Relaxed structures: NaNbO3

One point defect at a time was put into NaNbO3: O vacancy (site 1 of 4); O vacancy (site 2 of 4). The perfect cell has 40 atoms. Its lattice was held, and the atoms relaxed.

NaNbO3 (Pmc21), relaxed in r2SCAN (VASP):
{"group": "Pmc2_1", "cell": {"a": 7.731, "b": 5.498, "c": 5.572}, "sites": [["Na", "2a", 0, 0.2409, 0.997], ["Na", "2b", 0.5, 0.2401, 0.0379], ["Nb", "4c", 0.2507, 0.2562, 0.5167], ["O", "2a", 0, 0.1836, 0.4926], ["O", "2b", 0.5, 0.3193, 0.4666], ["O", "4c", 0.2164, 0.4586, 0.1965], ["O", "4c", 0.2858, 0.0418, 0.7754]]}

NaNbO3 (Pmc21), relaxed in PBEsol (Quantum ESPRESSO):
{"group": "Pmc2_1", "cell": {"a": 7.752, "b": 5.51, "c": 5.566}, "sites": [["Na", "2a", 0, 0.2407, 0.0006], ["Na", "2b", 0.5, 0.2417, 0.0329], ["Nb", "4c", 0.2505, 0.2554, 0.5151], ["O", "2a", 0, 0.1895, 0.491], ["O", "2b", 0.5, 0.3123, 0.4698], ["O", "4c", 0.2196, 0.461, 0.2], ["O", "4c", 0.282, 0.0379, 0.7734]]}
